Tetragonal BaCa2Mg from first principles

The starting structure is a calculated one from the Alexandria database (agm003171733).

How was it computed?
r2SCAN: meta-GGA DFT (our DFT code), gave the structure
HSE06: hybrid DFT (our DFT code), at the r2SCAN geometry
PBEsol: plane-wave DFT (our DFT code), relaxed for itself
PET-OMAD-S: machine-learned potential, relaxed for itself

Computing times, on virtual CPUs of a shared AMD EPYC server
Method | k-points | One run
r2SCAN (our DFT code) | 9×9×4 | 28 s on 1 CPU
r2SCAN (VASP) | 9×9×4 | not given
PBEsol (our DFT code) | 9×9×4 | 23 s on 1 CPU
r2SCAN+SOC (our DFT code) | 9×9×4 | 53 s on 1 CPU
mBEEF (VASP) | 9×9×4 | not given
MS-PBEl (VASP) | 9×9×4 | not given
HSE06 (our DFT code) | 9×9×4 | 39 s on 4 CPUs
PET-OMAD-S | n/a | under 1 s on 1 CPU
One run is the wall time to compute the 4-atom cell from scratch, at fixed geometry with those k-points, plus any analysis of its bands, orbitals and charges, which differs between methods.

The Fermi velocity is from interpolated bands, which at times puts it 10 to 20% too low. HSE06 tends to make a metal's bands too wide and its moments too large, so a GGA is often nearer to measurement. The density of states is a broadened average over interpolated bands, and can be 20% or more from the value at the Fermi level itself.

What does the calculation predict?
Property | r2SCAN | HSE06 | PBEsol | PET-OMAD-S
Formation energy (eV/atom) | −0.005 | n/a | −0.007 | −0.014
Volume per atom (Å³) | 42.51 | n/a | 39.84 | 39.61
Bulk modulus (GPa) | n/a | n/a | 16 | 16
Density of states at E_F (states/eV per atom) | 1.21 | 1.00 | 1.37 | n/a
Shear modulus (GPa) | n/a | n/a | 10 | 10
Debye temperature from elasticity (K) | n/a | n/a | 190 | 191
Highest phonon at Γ (cm⁻¹) | n/a | n/a | 186 | 180
Mean Fermi velocity (10⁵ m/s) | 2.9 | 3.5 | 2.5 | n/a

It has no band gap in r2SCAN. It has none in HSE06 either.

What is known of its stability?
At 0 K, PBEsol finds no imaginary vibration at the zone centre.

Where are the atoms?
The crystal is tetragonal (P4/mmm). Its primitive cell in extended XYZ format, in Å:
4
Lattice="4.0135 0 0 0 4.0135 0 0 0 10.5569" pbc="T T T"
Mg 0 0 5.278
Ca 2.007 2.007 3.293
Ca 2.007 2.007 7.264
Ba 0 0 0